Relaxed structures: CdTe

In CdTe, a fraction x of the Cd atoms was replaced by Hg. Every composition used one cell of 8 atoms with 4 of these sites, and the atoms and the lattice relaxed.

CdTe (F-43m), relaxed in optB88-vdW (CP2K):
{"group": "F-43m", "cell": {"a": 6.651}, "sites": [["Cd", "4a", 0, 0, 0], ["Te", "4c", 0.25, 0.25, 0.25]]}

CdHgTe2 (P-4m2), relaxed in optB88-vdW (CP2K):
{"group": "P-4m2", "cell": {"a": 4.724, "c": 6.676}, "sites": [["Cd", "1c", 0.5, 0.5, 0.5], ["Hg", "1a", 0, 0, 0], ["Te", "2g", 0, 0.5, 0.7477]]}

HgTe (F-43m), relaxed in optB88-vdW (CP2K):
{"group": "F-43m", "cell": {"a": 6.704}, "sites": [["Hg", "4a", 0, 0, 0], ["Te", "4c", 0.25, 0.25, 0.25]]}
